Relaxed structures: Si3N4

A uniaxial stress strained Si3N4 along [0001]. Positive strain is tensile. The atoms and the rest of the lattice relaxed, so that the only stress is the imposed one.

Si3N4 (P63/m), +2.4% uniaxial strain along [0001], relaxed in PBE (VASP):
{"group": "P6_3/m", "cell": {"a": 7.628, "c": 2.996}, "sites": [["N", "2d", "1/3", "2/3", 0.75], ["N", "6h", 0.0332, 0.33, 0.25], ["Si", "6h", 0.1749, 0.4049, 0.75]]}

Si3N4 (P63/m), +2.4% uniaxial strain along [0001], other dimensions held, relaxed in PBE (VASP):
{"group": "P6_3/m", "cell": {"a": 7.661, "c": 2.996}, "sites": [["N", "2d", "1/3", "2/3", 0.75], ["N", "6h", 0.0334, 0.3302, 0.25], ["Si", "6h", 0.1755, 0.4051, 0.75]]}
